Relaxed structures: DyNi2P2

Films of DyNi2P2 with (100) faces were cut to different thicknesses. Each has the bulk's composition, and bare surfaces. The in-plane lattice was held at the bulk's, and all atoms relaxed.

DyNi2P2 (I4/mmm), spin-polarized, relaxed in PBEsol (VASP):
{"group": "I4/mmm", "cell": {"a": 3.805, "c": 9.394}, "sites": [["Dy", "2a", 0, 0, 0], ["Ni", "4d", 0, 0.5, 0.25], ["P", "4e", 0, 0, 0.3777]]}

DyNi2P2 (I4/mmm), spin-polarized, relaxed in OFR2 (VASP):
{"group": "I4/mmm", "cell": {"a": 3.841, "c": 9.399}, "sites": [["Dy", "2a", 0, 0, 0], ["Ni", "4d", 0, 0.5, 0.25], ["P", "4e", 0, 0, 0.376]]}

DyNi2P2 (I4/mmm), spin-polarized, relaxed in r2SCAN (our DFT code):
{"group": "I4/mmm", "cell": {"a": 3.852, "c": 9.382}, "sites": [["Dy", "2a", 0, 0, 0], ["Ni", "4d", 0, 0.5, 0.25], ["P", "4e", 0, 0, 0.3759]]}

DyNi2P2 (I4/mmm), spin-polarized, relaxed in MS0 (VASP):
{"group": "I4/mmm", "cell": {"a": 3.88, "c": 9.191}, "sites": [["Dy", "2a", 0, 0, 0], ["Ni", "4d", 0, 0.5, 0.25], ["P", "4e", 0, 0, 0.3762]]}

The (100) surface of DyNi2P2 (I4/mmm), 3.8 Å film, spin-polarized, relaxed in PBEsol (VASP):
10
Lattice="9.3952 0 0 0 3.8054 0 0 0 14.9026" pbc="T T F"
P 1.184 1.903 6.404
P 8.211 1.903 6.404
Dy 4.698 1.903 6.549
Ni 2.206 0 6.697
Ni 7.189 0 6.697
Ni 2.492 1.903 8.206
Ni 6.904 1.903 8.206
Dy 0 0 8.353
P 3.513 0 8.498
P 5.882 0 8.498
